Relaxed structures: Mg2Cd3Zn3O8

One point defect at a time was put into Mg2Cd3Zn3O8: O vacancy (site 2 of 8); Zn-on-Mg antisite (site 1 of 2); Mg interstitial. The perfect cell has 32 atoms. Its lattice was held, and the atoms relaxed.

Mg2Cd3Zn3O8 (Pm), relaxed in HSE06:
{"group": "Pm", "cell": {"a": 5.451, "b": 3.362, "c": 11.745, "beta": 90.3}, "sites": [["Cd", "1a", 0.5065, 0, 0.1681], ["Cd", "1b", 0.5029, 0.5, 0.9081], ["Cd", "1b", 0.506, 0.5, 0.4281], ["Mg", "1a", 0.4925, 0, 0.6655], ["Mg", "1a", 0.9999, 0, 0.8292], ["O", "1a", 0.3563, 0, 0.8163], ["O", "1a", 0.3615, 0, 0.337], ["O", "1a", 0.8641, 0, 0.6666], ["O", "1a", 0.9089, 0, 0.1672], ["O", "1b", 0.3596, 0.5, 0.0773], ["O", "1b", 0.3644, 0.5, 0.5995], ["O", "1b", 0.9066, 0.5, 0.9133], ["O", "1b", 0.909, 0.5, 0.4202], ["Zn", "1a", 0.0039, 0, 0.3347], ["Zn", "1b", 0.0022, 0.5, 0.0803], ["Zn", "1b", 0.998, 0.5, 0.5889]]}

Mg2Cd3Zn3O8 (Pm), relaxed in PBEsol:
{"group": "Pm", "cell": {"a": 5.456, "b": 3.346, "c": 11.684, "beta": 90.33}, "sites": [["Cd", "1a", 0.5087, 0, 0.1683], ["Cd", "1b", 0.5053, 0.5, 0.9091], ["Cd", "1b", 0.5084, 0.5, 0.4276], ["Mg", "1a", 0.0004, 0, 0.8296], ["Mg", "1a", 0.494, 0, 0.6643], ["O", "1a", 0.357, 0, 0.8163], ["O", "1a", 0.3579, 0, 0.3368], ["O", "1a", 0.8654, 0, 0.6656], ["O", "1a", 0.9096, 0, 0.1675], ["O", "1b", 0.356, 0.5, 0.0778], ["O", "1b", 0.3617, 0.5, 0.5988], ["O", "1b", 0.9071, 0.5, 0.9146], ["O", "1b", 0.9098, 0.5, 0.4198], ["Zn", "1a", 0.0024, 0, 0.3347], ["Zn", "1b", 0.0003, 0.5, 0.081], ["Zn", "1b", 0.9985, 0.5, 0.5883]]}

Mg2Cd3Zn3O8 (Pm), relaxed in r2SCAN:
{"group": "Pm", "cell": {"a": 5.456, "b": 3.348, "c": 11.728, "beta": 90.41}, "sites": [["Cd", "1a", 0.5043, 0, 0.9089], ["Cd", "1a", 0.5081, 0, 0.4284], ["Cd", "1b", 0.5083, 0.5, 0.1687], ["Mg", "1b", 0.0002, 0.5, 0.829], ["Mg", "1b", 0.4926, 0.5, 0.6651], ["O", "1a", 0.3567, 0, 0.0775], ["O", "1a", 0.3622, 0, 0.5995], ["O", "1a", 0.9081, 0, 0.9136], ["O", "1a", 0.911, 0, 0.42], ["O", "1b", 0.3555, 0.5, 0.8157], ["O", "1b", 0.3588, 0.5, 0.337], ["O", "1b", 0.8635, 0.5, 0.666], ["O", "1b", 0.9108, 0.5, 0.1673], ["Zn", "1a", 0.0011, 0, 0.0803], ["Zn", "1a", 0.9981, 0, 0.5885], ["Zn", "1b", 0.0033, 0.5, 0.3345]]}

Mg2Cd3Zn3O8 (Pm), relaxed in r2SCAN+rVV10:
{"group": "Pm", "cell": {"a": 5.441, "b": 3.334, "c": 11.694, "beta": 90.48}, "sites": [["Cd", "1a", 0.5045, 0, 0.9092], ["Cd", "1a", 0.5088, 0, 0.4286], ["Cd", "1b", 0.509, 0.5, 0.169], ["Mg", "1b", 0.4926, 0.5, 0.665], ["Mg", "1b", 0.9998, 0.5, 0.8288], ["O", "1a", 0.3564, 0, 0.0776], ["O", "1a", 0.3618, 0, 0.5995], ["O", "1a", 0.9083, 0, 0.9136], ["O", "1a", 0.9115, 0, 0.4199], ["O", "1b", 0.3552, 0.5, 0.8156], ["O", "1b", 0.3585, 0.5, 0.337], ["O", "1b", 0.8631, 0.5, 0.6659], ["O", "1b", 0.9113, 0.5, 0.1673], ["Zn", "1a", 0.0007, 0, 0.0802], ["Zn", "1a", 0.9979, 0, 0.5884], ["Zn", "1b", 0.0029, 0.5, 0.3343]]}

A neutral O vacancy (site 2 of 8) in Mg2Cd3Zn3O8 (Pm), 32-atom cell, relaxed in HSE06:
31
Lattice="5.4511 -3.362 0.0143 -5.4511 -3.362 -0.0143 -0.0305 -3.362 -11.7451" pbc="T T T"
O -1.974 -6.732 -10.915
O 3.477 -6.716 -10.9
Zn -0.022 -6.72 -10.796
Zn -0.022 -3.366 -10.796
Cd -2.782 -5.043 -9.886
O 0.468 -8.405 -9.754
O 0.487 -5.043 -9.757
Cd 2.696 -5.043 -9.8
Zn -0.059 -8.405 -7.808
O -2.032 -5.043 -7.837
Zn -0.072 -5.043 -7.822
O 3.434 -5.043 -7.767
O 0.442 -6.718 -6.775
O 0.442 -3.368 -6.775
Cd -2.801 -6.712 -6.734
Cd 2.65 -6.736 -6.72
Zn -0.053 -6.704 -4.814
Zn -0.053 -3.382 -4.814
O -2.061 -6.688 -4.661
O -2.061 -3.398 -4.661
Mg -2.844 -5.043 -3.932
O 0.713 -5.043 -3.885
Mg 2.755 -5.043 -3.885
O 0.613 -1.681 -3.897
O 3.388 -5.043 -2.051
Mg 0.362 -5.043 -1.919
Mg -0.057 -1.681 -1.936
Cd -2.571 -3.667 -1.234
Cd 2.88 -3.057 -1.22
O -4.895 -3.379 -1.011
O 0.556 -3.345 -0.997

A neutral O vacancy (site 2 of 8) in Mg2Cd3Zn3O8 (Pm), 32-atom cell, relaxed in PBEsol:
31
Lattice="5.4557 -3.346 0.0158 -5.4557 -3.346 -0.0158 -0.034 -3.346 -11.6839" pbc="T T T"
O -1.958 -6.702 -10.87
O 3.498 -6.682 -10.854
Zn -0.012 -6.687 -10.728
Zn -0.012 -3.351 -10.728
Cd -2.795 -5.019 -9.847
O 0.465 -8.365 -9.696
O 0.488 -5.019 -9.699
Cd 2.693 -5.019 -9.748
Zn -0.053 -8.365 -7.761
O -2.018 -5.019 -7.812
Zn -0.067 -5.019 -7.778
O 3.452 -5.019 -7.726
Cd -2.815 -6.676 -6.706
O 0.437 -6.685 -6.741
Cd 2.64 -6.708 -6.69
O 0.437 -3.353 -6.741
Zn -0.06 -6.672 -4.792
Zn -0.06 -3.366 -4.792
O -2.052 -6.654 -4.641
O -2.052 -3.384 -4.641
Mg -2.858 -5.019 -3.916
O 0.701 -5.019 -3.873
Mg 2.745 -5.019 -3.878
O 0.598 -1.673 -3.875
O 3.374 -5.019 -2.031
Mg 0.344 -5.019 -1.9
Mg -0.074 -1.673 -1.914
Cd -2.588 -3.659 -1.234
Cd 2.868 -3.033 -1.219
O -4.887 -3.369 -0.987
O 0.568 -3.323 -0.971

A neutral O vacancy (site 2 of 8) in Mg2Cd3Zn3O8 (Pm), 32-atom cell, relaxed in r2SCAN:
31
Lattice="5.4561 -3.3481 0.0195 -5.4561 -3.3481 -0.0195 -0.0417 -3.3481 -11.7274" pbc="T T T"
O -1.969 -6.703 -10.912
O 3.488 -6.69 -10.893
Zn -0.024 -6.689 -10.777
Zn -0.024 -3.355 -10.777
Cd -2.806 -5.022 -9.881
Cd 2.691 -5.022 -9.78
O 0.447 -8.37 -9.734
O 0.476 -5.022 -9.737
Zn -0.064 -8.37 -7.794
O -2.03 -5.022 -7.839
Zn -0.078 -5.022 -7.812
O 3.442 -5.022 -7.751
O 0.423 -6.689 -6.763
O 0.423 -3.355 -6.763
Cd -2.821 -6.681 -6.724
Cd 2.636 -6.712 -6.705
Zn -0.062 -6.675 -4.809
Zn -0.062 -3.369 -4.809
O -2.061 -6.658 -4.652
O -2.061 -3.386 -4.652
Mg -2.857 -5.022 -3.925
O 0.71 -5.022 -3.881
Mg 2.751 -5.022 -3.88
O 0.603 -1.674 -3.889
O 3.385 -5.022 -2.044
Mg 0.358 -5.022 -1.911
Mg -0.067 -1.674 -1.928
Cd -2.573 -3.665 -1.243
Cd 2.884 -3.031 -1.224
O -4.895 -3.369 -1.005
O 0.561 -3.328 -0.985

A neutral O vacancy (site 2 of 8) in Mg2Cd3Zn3O8 (Pm), 32-atom cell, relaxed in r2SCAN+rVV10:
31
Lattice="5.441 -3.3342 0.0228 -5.441 -3.3342 -0.0228 -0.0488 -3.3342 -11.694" pbc="T T T"
O -1.967 -6.674 -10.887
O 3.474 -6.663 -10.865
Zn -0.026 -6.659 -10.745
Zn -0.026 -3.344 -10.745
Cd -2.811 -5.001 -9.858
O 0.433 -8.336 -9.705
O 0.472 -5.001 -9.708
Cd 2.681 -5.001 -9.748
Zn -0.068 -8.336 -7.77
O -2.029 -5.001 -7.825
Zn -0.081 -5.001 -7.791
O 3.427 -5.001 -7.725
Cd -2.82 -6.65 -6.704
O 0.414 -6.661 -6.743
Cd 2.621 -6.687 -6.682
O 0.414 -3.342 -6.743
Zn -0.065 -6.648 -4.795
Zn -0.065 -3.355 -4.795
O -2.057 -6.63 -4.64
O -2.057 -3.372 -4.64
Mg -2.85 -5.001 -3.909
O 0.704 -5.001 -3.87
Mg 2.738 -5.001 -3.867
O 0.6 -1.667 -3.877
O 3.378 -5.001 -2.036
Mg 0.341 -5.001 -1.906
Mg -0.067 -1.667 -1.922
Cd -2.566 -3.65 -1.244
Cd 2.875 -3.018 -1.221
O -4.876 -3.355 -1.003
O 0.565 -3.313 -0.98

A neutral Zn-on-Mg antisite (site 1 of 2) in Mg2Cd3Zn3O8 (Pm), 32-atom cell, relaxed in HSE06:
32
Lattice="5.4511 -3.362 0.0143 -5.4511 -3.362 -0.0143 -0.0305 -3.362 -11.7451" pbc="T T T"
O -1.991 -6.724 -10.84
Zn -0.044 -6.729 -10.798
O 3.46 -6.724 -10.826
Zn -0.044 -3.357 -10.798
O 0.473 -8.405 -9.778
Cd -2.785 -5.043 -9.774
O 0.464 -5.043 -9.78
Cd 2.656 -5.043 -9.766
Zn -0.045 -8.405 -7.814
O -1.994 -5.043 -7.787
Zn -0.046 -5.043 -7.812
O 3.457 -5.043 -7.782
O 0.476 -6.725 -6.809
O 0.476 -3.362 -6.809
Cd -2.779 -6.727 -6.723
Cd 2.672 -6.721 -6.709
Zn -0.004 -6.73 -4.829
Zn -0.004 -3.356 -4.829
O -1.999 -6.727 -4.71
O -1.999 -3.359 -4.71
Mg -2.685 -5.043 -3.942
O 0.731 -5.043 -3.93
Mg 2.754 -5.043 -3.917
O 0.739 -1.681 -3.92
O -1.955 -5.043 -2.16
O 3.515 -5.043 -2.152
Zn 0 -5.043 -2.009
Mg 0.002 -1.681 -2.019
Cd -2.737 -3.352 -1.086
Cd 2.714 -3.372 -1.072
O -4.938 -3.37 -1.026
O 0.513 -3.354 -1.012

A neutral Zn-on-Mg antisite (site 1 of 2) in Mg2Cd3Zn3O8 (Pm), 32-atom cell, relaxed in PBEsol:
32
Lattice="5.4557 -3.346 0.0158 -5.4557 -3.346 -0.0158 -0.034 -3.346 -11.6839" pbc="T T T"
O -1.977 -6.693 -10.779
O 3.479 -6.691 -10.763
Zn -0.039 -6.7 -10.737
Zn -0.039 -3.338 -10.737
O 0.466 -8.365 -9.722
Cd -2.802 -5.019 -9.721
O 0.455 -5.019 -9.729
Cd 2.64 -5.019 -9.713
Zn -0.04 -8.365 -7.772
Zn -0.04 -5.019 -7.773
O -1.98 -5.019 -7.747
O 3.476 -5.019 -7.743
O 0.469 -6.692 -6.777
O 0.469 -3.346 -6.777
Cd -2.797 -6.696 -6.695
Cd 2.659 -6.689 -6.679
Zn -0.01 -6.7 -4.807
Zn -0.01 -3.338 -4.807
O -1.988 -6.698 -4.692
O -1.988 -3.34 -4.692
Mg -2.689 -5.019 -3.934
O 0.717 -5.019 -3.912
Mg 2.741 -5.019 -3.904
O 0.738 -1.673 -3.909
O -1.946 -5.019 -2.148
O 3.515 -5.019 -2.139
Zn 0 -5.019 -1.996
Mg 0 -1.673 -2.007
Cd 2.704 -3.356 -1.056
Cd -2.752 -3.336 -1.072
O -4.947 -3.346 -1.013
O 0.509 -3.346 -0.997

A neutral Zn-on-Mg antisite (site 1 of 2) in Mg2Cd3Zn3O8 (Pm), 32-atom cell, relaxed in r2SCAN:
32
Lattice="5.4561 -3.3481 0.0195 -5.4561 -3.3481 -0.0195 -0.0417 -3.3481 -11.7274" pbc="T T T"
O -1.988 -6.697 -10.825
Zn -0.05 -6.703 -10.782
O 3.468 -6.696 -10.805
Zn -0.05 -3.341 -10.782
O 0.453 -8.37 -9.761
Cd -2.807 -5.022 -9.755
O 0.443 -5.022 -9.764
Cd 2.637 -5.022 -9.743
Zn -0.049 -8.37 -7.804
O -1.99 -5.022 -7.777
Zn -0.05 -5.022 -7.803
O 3.467 -5.022 -7.768
O 0.458 -6.696 -6.799
O 0.458 -3.348 -6.799
Cd -2.8 -6.699 -6.712
Cd 2.656 -6.693 -6.693
Zn -0.01 -6.703 -4.822
Zn -0.01 -3.342 -4.822
O -1.994 -6.701 -4.703
O -1.994 -3.344 -4.703
Mg -2.688 -5.022 -3.942
O 0.729 -5.022 -3.926
Mg 2.75 -5.022 -3.911
O 0.743 -1.674 -3.918
O -1.946 -5.022 -2.166
O 3.521 -5.022 -2.153
Zn 0 -5.022 -2.008
Mg -0.001 -1.674 -2.019
Cd 2.708 -3.358 -1.061
Cd -2.748 -3.338 -1.08
O -4.953 -3.353 -1.026
O 0.504 -3.343 -1.007

A neutral Zn-on-Mg antisite (site 1 of 2) in Mg2Cd3Zn3O8 (Pm), 32-atom cell, relaxed in r2SCAN+rVV10:
32
Lattice="5.441 -3.3342 0.0228 -5.441 -3.3342 -0.0228 -0.0488 -3.3342 -11.694" pbc="T T T"
O -1.988 -6.67 -10.794
Zn -0.054 -6.676 -10.753
O 3.453 -6.667 -10.772
Zn -0.054 -3.327 -10.753
O 0.444 -8.336 -9.733
Cd -2.807 -5.001 -9.726
O 0.431 -5.001 -9.737
Cd 2.618 -5.001 -9.71
Zn -0.052 -8.336 -7.783
O -1.988 -5.001 -7.755
Zn -0.053 -5.001 -7.782
O 3.454 -5.001 -7.744
O 0.449 -6.669 -6.78
O 0.449 -3.334 -6.78
Cd -2.8 -6.672 -6.692
Cd 2.641 -6.665 -6.669
Zn -0.012 -6.675 -4.809
Zn -0.012 -3.328 -4.809
O -1.988 -6.673 -4.692
O -1.988 -3.329 -4.692
Mg -2.683 -5.001 -3.933
O 0.727 -5.001 -3.916
Mg 2.74 -5.001 -3.899
O 0.741 -1.667 -3.908
O -1.939 -5.001 -2.162
O 3.512 -5.001 -2.146
Zn 0.001 -5.001 -2.004
Mg 0 -1.667 -2.015
Cd -2.743 -3.324 -1.076
Cd 2.698 -3.344 -1.053
O -4.941 -3.339 -1.026
O 0.5 -3.329 -1.004

A neutral Mg interstitial in Mg2Cd3Zn3O8 (Pm), 32-atom cell, relaxed in HSE06:
33
Lattice="5.4511 -3.362 0.0143 -5.4511 -3.362 -0.0143 -0.0305 -3.362 -11.7451" pbc="T T T"
Zn -0.372 -9.234 -11.594
O -0.612 -4.359 -11.105
Mg -0.176 -6.262 -10.83
O -2.129 -6.715 -10.741
Cd 2.912 -5.328 -9.971
Cd -2.664 -4.738 -9.993
O 0.484 -8.572 -9.819
Zn 0.519 -3.745 -9.601
O 0.808 -5.536 -9.16
O 3.471 -4.951 -7.898
O -2.057 -4.935 -7.887
Zn -0.068 -8.284 -7.765
Zn -0.163 -5.153 -7.457
O 0.411 -3.301 -6.861
Cd -2.834 -6.663 -6.829
Cd 2.627 -6.593 -6.785
O 0.439 -6.793 -6.599
Zn -0.113 -3.133 -4.886
O -2.124 -6.532 -4.776
Zn -0.119 -6.607 -4.698
O -2.113 -3.182 -4.733
O 0.644 -4.819 -4.103
Mg -2.843 -4.878 -3.939
Mg 2.658 -4.844 -3.93
O 0.59 -1.555 -3.848
Mg -0.097 -4.66 -2.295
O -2.054 -4.873 -2.165
O 3.36 -4.729 -2.123
Mg -0.137 -1.397 -1.895
O 0.567 -6.287 -1.46
Cd -2.727 -3.134 -1.066
O 0.355 -3.187 -1.046
Cd 2.577 -3.125 -0.862

A neutral Mg interstitial in Mg2Cd3Zn3O8 (Pm), 32-atom cell, relaxed in PBEsol:
33
Lattice="5.4557 -3.346 0.0158 -5.4557 -3.346 -0.0158 -0.034 -3.346 -11.6839" pbc="T T T"
Zn -0.45 -9.193 -11.534
O -0.627 -4.364 -11.039
O -2.147 -6.697 -10.666
Mg -0.167 -6.29 -10.739
Cd 2.919 -5.331 -9.926
Cd -2.664 -4.712 -9.946
O 0.492 -8.497 -9.779
Zn 0.561 -3.711 -9.581
O 0.839 -5.504 -9.107
O -2.039 -4.903 -7.853
O 3.501 -4.926 -7.876
Zn -0.048 -8.245 -7.732
Zn -0.155 -5.107 -7.419
Cd -2.834 -6.632 -6.813
Cd 2.621 -6.548 -6.759
O 0.42 -3.276 -6.817
O 0.441 -6.755 -6.57
Zn -0.12 -3.115 -4.865
O -2.12 -6.5 -4.762
Zn -0.131 -6.576 -4.676
O -2.106 -3.171 -4.715
O 0.639 -4.802 -4.097
Mg -2.863 -4.854 -3.933
Mg 2.653 -4.825 -3.92
O 0.573 -1.549 -3.823
Mg -0.106 -4.629 -2.284
O -2.07 -4.842 -2.151
O 3.352 -4.704 -2.104
Mg -0.146 -1.395 -1.859
O 0.553 -6.254 -1.432
O 0.37 -3.176 -1.022
Cd -2.758 -3.112 -1.039
Cd 2.575 -3.105 -0.842

A neutral Mg interstitial in Mg2Cd3Zn3O8 (Pm), 32-atom cell, relaxed in r2SCAN:
33
Lattice="5.4561 -3.3481 0.0195 -5.4561 -3.3481 -0.0195 -0.0417 -3.3481 -11.7274" pbc="T T T"
Zn -0.418 -9.208 -11.579
O -0.605 -4.361 -11.071
Mg -0.174 -6.275 -10.787
O -2.141 -6.694 -10.71
Cd 2.915 -5.329 -9.965
Cd -2.675 -4.711 -9.988
O 0.472 -8.519 -9.817
Zn 0.545 -3.725 -9.589
O 0.82 -5.52 -9.126
O -2.058 -4.905 -7.886
O 3.488 -4.921 -7.906
Zn -0.062 -8.243 -7.764
Zn -0.177 -5.123 -7.44
O 0.398 -3.28 -6.851
Cd -2.847 -6.634 -6.828
Cd 2.609 -6.545 -6.782
O 0.421 -6.765 -6.583
Zn -0.124 -3.114 -4.887
O -2.127 -6.501 -4.773
Zn -0.132 -6.578 -4.686
O -2.117 -3.165 -4.733
O 0.64 -4.797 -4.105
Mg -2.857 -4.852 -3.944
Mg 2.653 -4.822 -3.924
O 0.582 -1.55 -3.84
Mg -0.106 -4.639 -2.295
O -2.064 -4.848 -2.172
O 3.364 -4.707 -2.119
Mg -0.138 -1.402 -1.887
O 0.554 -6.265 -1.454
O 0.354 -3.183 -1.033
Cd -2.746 -3.117 -1.049
Cd 2.581 -3.108 -0.846

A neutral Mg interstitial in Mg2Cd3Zn3O8 (Pm), 32-atom cell, relaxed in r2SCAN+rVV10:
33
Lattice="5.441 -3.3342 0.0228 -5.441 -3.3342 -0.0228 -0.0488 -3.3342 -11.694" pbc="T T T"
Zn -0.42 -9.159 -11.561
O -0.58 -4.349 -11.066
O -2.147 -6.663 -10.667
Mg -0.172 -6.269 -10.736
Cd -2.666 -4.678 -9.972
Cd 2.9 -5.311 -9.935
O 0.455 -8.462 -9.805
Zn 0.546 -3.7 -9.57
O 0.81 -5.493 -9.088
O -2.064 -4.877 -7.874
O 3.475 -4.892 -7.887
Zn -0.063 -8.195 -7.754
Zn -0.189 -5.094 -7.41
Cd -2.85 -6.601 -6.811
Cd 2.591 -6.508 -6.761
O 0.386 -3.256 -6.84
O 0.412 -6.735 -6.558
Zn -0.129 -3.096 -4.879
O -2.125 -6.476 -4.763
Zn -0.136 -6.558 -4.663
O -2.115 -3.159 -4.721
O 0.638 -4.778 -4.107
Mg -2.858 -4.837 -3.93
Mg 2.643 -4.806 -3.908
O 0.574 -1.553 -3.817
Mg -0.109 -4.62 -2.302
O -2.061 -4.841 -2.16
O 3.357 -4.693 -2.107
Mg -0.137 -1.404 -1.853
O 0.561 -6.237 -1.466
O 0.349 -3.193 -1.017
Cd -2.738 -3.111 -1.038
Cd 2.57 -3.108 -0.83
